Relaxed structures: Ni5Si

In Ni5Si, every Ni atom was replaced by Fe, Co, Pd or Pt. Each began in the structure of Ni5Si, and the atoms and the lattice relaxed within its symmetry.

Ni5Si (P-62m), relaxed in PBEsol (VASP):
{"group": "P-62m", "cell": {"a": 4.238, "c": 3.989}, "sites": [["Ni", "2c", "1/3", "2/3", 0], ["Ni", "3g", 0, 0.3325, 0.5], ["Si", "1a", 0, 0, 0]]}

Fe5Si (P-62m), held on the lattice of Ni5Si, spin-polarized, relaxed in PBEsol (VASP):
{"group": "P-62m", "cell": {"a": 4.238, "c": 3.989}, "sites": [["Fe", "2c", "1/3", "2/3", 0], ["Fe", "3g", 0, 0.3315, 0.5], ["Si", "1a", 0, 0, 0]]}
